Lu3PuZn8 (P-4m2)

This crystal was modelled from PuZn2 (Fd-3m) by replacing 75% of the Pu by Lu in an ordered pattern.

The DFT code relaxed the cell in PBEsol, with the DFT code's soft PAW datasets, plane waves to 420 eV, Gaussian smearing of 0.1 eV. A copy was also relaxed with the hybrid HSE06.

Computing times, on virtual CPUs of a shared AMD EPYC server
Method | k-points | One run
PBEsol | 7×7×5 | 2.1 min on 4 CPUs
HSE06 | 7×7×5 | 10 min on 16 CPUs
One run is the wall time to compute the 12-atom cell from scratch, at fixed geometry with those k-points, plus any analysis of its bands, orbitals and charges, which differs between methods.

In compounds of U, Np and Pu the orbital moment opposes the spin and is usually the larger, so a spin moment doesn't compare with a measured moment. Several 5f metals to which DFT gives moments, such as δ-Pu and UAl2, really have no magnetic order. Spin-orbit coupling is left out of the properties listed below, though it is strong in a 5f shell. Energies that count from Pu use its fcc form with parallel spins, and not the stable α phase. PBEsol: Without a Hubbard U, the 5f levels lie too near the Fermi level, and PBEsol's volumes for magnetic 5f compounds are typically 4 to 5% below the measured ones. HSE06: A partly filled 5f shell can settle in one of several states, which need not be the lowest, nor the same in every cell. HSE06 tends to make a metal's bands too wide and its moments too large, so a GGA is often nearer to measurement. Bulk Lu3PuZn8 was computed with parallel spins. At its relaxed geometry under PBEsol, the lower of two antiparallel starts ends about 85 meV per magnetic atom lower, so the moment, gap and stability given are not the ground state's.

The crystal is tetragonal, P-4m2 (No. 115), with a = 5.298 Å, c = 7.499 Å. Its sites are Zn 4j (0.248, 0, 0.129), 4k (1/2, 0.249, 0.378); Lu 2g (0, 1/2, 0.237), 1d (0, 0, 1/2); Pu 1b (1/2, 1/2, 0).

Property | PBEsol | HSE06
Formation energy (eV/atom) | −0.304 | n/a
Spin moment per atom (μB) | 0.45 | 0.46
Volume per atom (Å³) | 17.54 | 19.03
Bulk modulus (GPa) | 82 | n/a

It has no band gap in PBEsol, and the states at the Fermi level are mainly Pu f and Lu d. It has none in HSE06 either.

At 0 K, PBEsol finds no imaginary vibration at the zone centre. Its PBEsol energy of mixing from PuZn2 and LuZn2 in the Fd-3m structure is +11 meV/atom.